Relaxed structures: Ti3V2N5

A uniaxial stress strained Ti3V2N5 along [0001]. Positive strain is tensile. Indices refer to the conventional cell of the ordered crystal (R-3m). On the cubic axes of the simpler crystal in which Ti and V aren't told apart, [0001] is of the type <111>. The atoms and the rest of the lattice relaxed, so that the only stress is the imposed one.

Ti3V2N5 (R-3m), unstable to distortion according to a learned potential, relaxed in PBEsol (VASP):
{"group": "R-3m", "cell": {"a": 2.941, "c": 35.864}, "sites": [["N", "3b", 0, 0, 0.5], ["N", "6c", 0, 0, 0.0988], ["N", "6c", 0, 0, 0.2998], ["Ti", "3a", 0, 0, 0], ["Ti", "6c", 0, 0, 0.2011], ["V", "6c", 0, 0, 0.3997]]}

Ti3V2N5 (R-3m), +1% uniaxial strain along [0001], relaxed in r2SCAN (VASP):
{"group": "R-3m", "cell": {"a": 2.957, "c": 36.488}, "sites": [["N", "3b", 0, 0, 0.5], ["N", "6c", 0, 0, 0.099], ["N", "6c", 0, 0, 0.3], ["Ti", "3a", 0, 0, 0], ["Ti", "6c", 0, 0, 0.2011], ["V", "6c", 0, 0, 0.3997]]}

Ti3V2N5 (R-3m), +1% uniaxial strain along [0001], relaxed in PBEsol (VASP):
{"group": "R-3m", "cell": {"a": 2.932, "c": 36.222}, "sites": [["N", "3b", 0, 0, 0.5], ["N", "6c", 0, 0, 0.0988], ["N", "6c", 0, 0, 0.2998], ["Ti", "3a", 0, 0, 0], ["Ti", "6c", 0, 0, 0.2009], ["V", "6c", 0, 0, 0.3996]]}

Ti3V2N5 (R-3m), +2% uniaxial strain along [0001], relaxed in r2SCAN (VASP):
{"group": "R-3m", "cell": {"a": 2.949, "c": 36.849}, "sites": [["N", "3b", 0, 0, 0.5], ["N", "6c", 0, 0, 0.099], ["N", "6c", 0, 0, 0.3], ["Ti", "3a", 0, 0, 0], ["Ti", "6c", 0, 0, 0.201], ["V", "6c", 0, 0, 0.3997]]}

Ti3V2N5 (R-3m), +2% uniaxial strain along [0001], relaxed in PBEsol (VASP):
{"group": "R-3m", "cell": {"a": 2.925, "c": 36.581}, "sites": [["N", "3b", 0, 0, 0.5], ["N", "6c", 0, 0, 0.0988], ["N", "6c", 0, 0, 0.2998], ["Ti", "3a", 0, 0, 0], ["Ti", "6c", 0, 0, 0.2008], ["V", "6c", 0, 0, 0.3995]]}

Ti3V2N5 (R-3m), +3% uniaxial strain along [0001], relaxed in r2SCAN (VASP):
{"group": "R-3m", "cell": {"a": 2.942, "c": 37.21}, "sites": [["N", "3b", 0, 0, 0.5], ["N", "6c", 0, 0, 0.099], ["N", "6c", 0, 0, 0.3], ["Ti", "3a", 0, 0, 0], ["Ti", "6c", 0, 0, 0.2009], ["V", "6c", 0, 0, 0.3996]]}

Ti3V2N5 (R-3m), +3% uniaxial strain along [0001], relaxed in PBEsol (VASP):
{"group": "R-3m", "cell": {"a": 2.917, "c": 36.94}, "sites": [["N", "3b", 0, 0, 0.5], ["N", "6c", 0, 0, 0.0988], ["N", "6c", 0, 0, 0.2998], ["Ti", "3a", 0, 0, 0], ["Ti", "6c", 0, 0, 0.2007], ["V", "6c", 0, 0, 0.3995]]}

Ti3V2N5 (R-3m), +3% uniaxial strain along [0001], other dimensions held, relaxed in r2SCAN (VASP):
{"group": "R-3m", "cell": {"a": 2.965, "c": 37.21}, "sites": [["N", "3b", 0, 0, 0.5], ["N", "6c", 0, 0, 0.0991], ["N", "6c", 0, 0, 0.3], ["Ti", "3a", 0, 0, 0], ["Ti", "6c", 0, 0, 0.201], ["V", "6c", 0, 0, 0.3996]]}

Ti3V2N5 (R-3m), +3% uniaxial strain along [0001], other dimensions held, relaxed in PBEsol (VASP):
{"group": "R-3m", "cell": {"a": 2.941, "c": 36.94}, "sites": [["N", "3b", 0, 0, 0.5], ["N", "6c", 0, 0, 0.0988], ["N", "6c", 0, 0, 0.2998], ["Ti", "3a", 0, 0, 0], ["Ti", "6c", 0, 0, 0.2008], ["V", "6c", 0, 0, 0.3995]]}
